Relaxed structures: HfO2

Films of HfO2 with (010) faces were cut to different thicknesses. Each has the bulk's composition, and bare surfaces. The in-plane lattice was held at the bulk's, and all atoms relaxed.

The (010) surface of HfO2 (P21/c), 5.2 Å film, relaxed in PBEsol (VASP):
12
Lattice="5.2458 0 0 -0.8508 5.0058 0 0 0 17.7159" pbc="T T F"
O 1.616 0.582 6.802
Hf 3.371 1.409 6.817
O 4.772 2.715 7.516
O 2.318 2.769 7.716
O 4.221 0.293 8.118
Hf 0.811 1.473 8.489
Hf 3.584 3.533 9.227
O 0.174 4.713 9.598
O 2.077 2.237 9.999
O -0.377 2.291 10.2
Hf 1.023 3.597 10.899
O 2.779 4.424 10.914

The (010) surface of HfO2 (P21/c), 7.7 Å film, relaxed in PBEsol (VASP):
18
Lattice="5.2458 0 0 -0.8508 5.0058 0 0 0 20.2942" pbc="T T F"
O 1.662 0.57 6.816
Hf 3.393 1.445 6.787
O -0.441 2.695 7.528
O 2.317 2.743 7.765
O 4.291 0.262 7.983
Hf 0.853 1.41 8.529
Hf 3.614 3.574 9.157
O 0.138 4.644 9.6
O 2.191 2.187 10.132
O 4.814 2.187 10.162
O 2.761 4.644 10.694
Hf 0.991 3.574 11.138
Hf 3.475 1.41 11.765
O 1.669 0.262 12.312
O -0.306 2.743 12.529
O 2.182 2.695 12.766
O 4.285 0.57 13.478
Hf 0.77 1.445 13.507

The (010) surface of HfO2 (P21/c), 10.3 Å film, relaxed in PBEsol (VASP):
24
Lattice="5.2458 0 0 -0.8508 5.0058 0 0 0 22.8725" pbc="T T F"
O 1.652 0.551 6.839
Hf 3.374 1.436 6.782
O 4.786 2.683 7.54
O 2.293 2.742 7.74
O 4.278 0.261 7.977
Hf 0.839 1.412 8.542
Hf 3.581 3.567 9.14
O 0.093 4.646 9.613
O 2.148 2.213 10.123
O 4.79 2.207 10.204
O 2.7 4.649 10.622
Hf 0.934 3.623 11.188
Hf 3.461 1.383 11.684
O 1.695 0.357 12.251
O -0.395 2.799 12.669
O 2.247 2.792 12.75
O 4.302 0.359 13.259
Hf 0.814 1.439 13.733
Hf 3.556 3.594 14.331
O 0.117 4.744 14.895
O 2.102 2.264 15.132
O -0.391 2.322 15.332
O 2.743 4.454 16.033
Hf 1.021 3.57 16.091
